Relaxed structures: WVS2Se2

In WVS2Se2, one S atom in 8 (site 4 of 4) was replaced by As or Bi. All runs used one cell of 24 atoms, in which the atoms and the lattice relaxed.

WVS2Se2 (P1), relaxed in HSE06+D3(BJ):
24
Lattice="0.0018 6.3473 0.001 1.132 3.1731 -5.3803 -12.2168 -1.5903 0.186" pbc="T T T"
Se -6.396 3.169 -5.185
Se -6.395 6.343 -5.184
Se -0.325 4.76 -4.791
Se -0.324 7.933 -4.79
W -2.174 3.171 -4.277
W -2.173 6.344 -4.277
W -8.392 3.169 -3.694
W -8.391 6.342 -3.693
S -10.049 1.583 -3.057
S -10.049 4.757 -3.056
Se -4.123 3.173 -2.711
Se -4.122 6.347 -2.711
S -7.129 1.582 -2.445
S -7.128 4.756 -2.445
Se -1.031 3.174 -2.053
Se -1.031 6.348 -2.053
V -2.78 1.591 -1.448
V -2.779 4.764 -1.447
V -8.957 1.583 -0.987
V -8.956 4.756 -0.987
S -10.542 -0.003 -0.444
S -10.541 3.171 -0.443
S -4.606 1.587 -0.071
S -4.605 4.761 -0.071

As substituting for S (site 4 of 4) in WVS2Se2 (P1), 1 in 8, relaxed in rVV10:
24
Lattice="0.002 6.5887 0.0005 1.1468 3.2943 -5.6013 -12.827 -1.6509 0.0986" pbc="T T T"
Se -6.785 3.285 -5.454
Se -6.785 6.591 -5.454
Se -0.462 4.939 -5.028
Se -0.462 8.236 -5.028
W -2.337 3.295 -4.436
W -2.331 6.586 -4.427
W -8.836 3.285 -3.877
W -8.836 6.593 -3.876
As -10.731 1.645 -3.299
S -10.521 4.938 -3.256
Se -4.337 3.293 -2.842
Se -4.34 6.589 -2.844
S -7.547 1.644 -2.637
S -7.529 4.938 -2.624
Se -1.13 3.293 -2.184
Se -1.118 6.588 -2.178
V -2.921 1.642 -1.592
V -2.92 4.946 -1.593
V -9.376 1.644 -1.116
V -9.384 4.94 -1.145
S -10.974 0.002 -0.495
S -10.972 3.287 -0.495
S -4.753 1.649 -0.074
S -4.749 4.938 -0.072

Bi substituting for S (site 4 of 4) in WVS2Se2 (P1), 1 in 8, relaxed in r2SCAN+D3(BJ):
24
Lattice="-0.0007 6.4535 -0.0002 1.1142 3.2268 -5.4899 -13.1046 -1.6119 -0.0348" pbc="T T T"
Se -6.941 3.233 -5.408
Se -6.943 6.452 -5.408
Se -0.673 4.855 -4.99
Se -0.674 8.052 -4.991
W -2.495 3.228 -4.411
W -2.505 6.452 -4.337
W -8.943 3.204 -3.874
W -8.944 6.479 -3.873
Bi -11.319 1.615 -3.389
S -10.619 4.841 -3.245
Se -4.45 3.225 -2.828
Se -4.513 6.455 -2.837
S -7.676 1.616 -2.658
S -7.674 4.842 -2.671
Se -1.344 3.227 -2.187
Se -1.247 6.453 -2.171
V -3.063 1.553 -1.629
V -3.066 4.901 -1.63
V -9.434 1.615 -1.164
V -9.49 4.842 -1.188
S -11.071 -0.005 -0.583
S -11.072 3.235 -0.582
S -4.869 1.627 -0.122
S -4.867 4.826 -0.12

Bi substituting for S (site 4 of 4) in WVS2Se2 (P1), 1 in 8, relaxed in rVV10:
24
Lattice="-0.0001 6.564 0.0001 1.1246 3.2819 -5.5809 -13.2615 -1.6407 -0.0431" pbc="T T T"
Se -7.006 3.288 -5.507
Se -7.007 6.56 -5.507
Se -0.67 4.932 -5.073
Se -0.671 8.194 -5.074
W -2.535 3.282 -4.474
W -2.54 6.562 -4.442
W -9.042 3.261 -3.947
W -9.042 6.587 -3.946
Bi -11.476 1.642 -3.452
S -10.744 4.924 -3.306
Se -4.536 3.28 -2.879
Se -4.563 6.565 -2.884
S -7.766 1.642 -2.712
S -7.753 4.924 -2.723
Se -1.349 3.282 -2.22
Se -1.288 6.563 -2.22
V -3.113 1.613 -1.645
V -3.116 4.95 -1.646
V -9.549 1.642 -1.192
V -9.599 4.924 -1.213
S -11.198 -0.009 -0.592
S -11.197 3.293 -0.592
S -4.943 1.645 -0.122
S -4.941 4.918 -0.12

Bi substituting for S (site 4 of 4) in WVS2Se2 (P1), 1 in 8, relaxed in HSE06+D3(BJ):
24
Lattice="0.0025 6.313 0.0011 1.0993 3.156 -5.3514 -12.7011 -1.5833 0.0083" pbc="T T T"
Se -6.653 3.154 -5.23
Se -6.656 6.306 -5.229
Se -0.594 4.757 -4.861
Se -0.592 7.866 -4.859
W -2.405 3.155 -4.284
W -2.423 6.312 -4.181
W -8.646 3.116 -3.728
W -8.649 6.345 -3.727
Bi -11.037 1.575 -3.281
S -10.336 4.729 -3.132
Se -4.45 6.314 -2.765
Se -4.351 3.157 -2.743
S -7.342 1.572 -2.527
S -7.374 4.731 -2.548
Se -1.253 3.155 -2.097
Se -1.102 6.312 -2.081
V -2.961 1.483 -1.608
V -2.959 4.829 -1.607
V -9.118 1.573 -1.096
V -9.192 4.73 -1.138
S -10.788 -0.011 -0.56
S -10.787 3.158 -0.561
S -4.763 1.596 -0.13
S -4.759 4.716 -0.129
